Relaxed structures: HfWN2

In HfWN2, every Hf atom was replaced by Ti or Zr. Each began in the structure of HfWN2, and the atoms and the lattice relaxed within its symmetry.

TiWN2 (P-6m2), relaxed in PBE (Quantum ESPRESSO):
{"group": "P-6m2", "cell": {"a": 2.87, "c": 5.623}, "sites": [["N", "2i", "2/3", "1/3", 0.2576], ["Ti", "1a", 0, 0, 0], ["W", "1b", 0, 0, 0.5]]}

ZrWN2 (P-6m2), relaxed in PBE (Quantum ESPRESSO):
{"group": "P-6m2", "cell": {"a": 2.956, "c": 5.954}, "sites": [["N", "2i", "2/3", "1/3", 0.278], ["W", "1b", 0, 0, 0.5], ["Zr", "1a", 0, 0, 0]]}

TiWN2 (P-6m2), held on the lattice of HfWN2, relaxed in PBE (Quantum ESPRESSO):
{"group": "P-6m2", "cell": {"a": 2.947, "c": 5.908}, "sites": [["N", "2i", "2/3", "1/3", 0.2675], ["Ti", "1a", 0, 0, 0], ["W", "1b", 0, 0, 0.5]]}
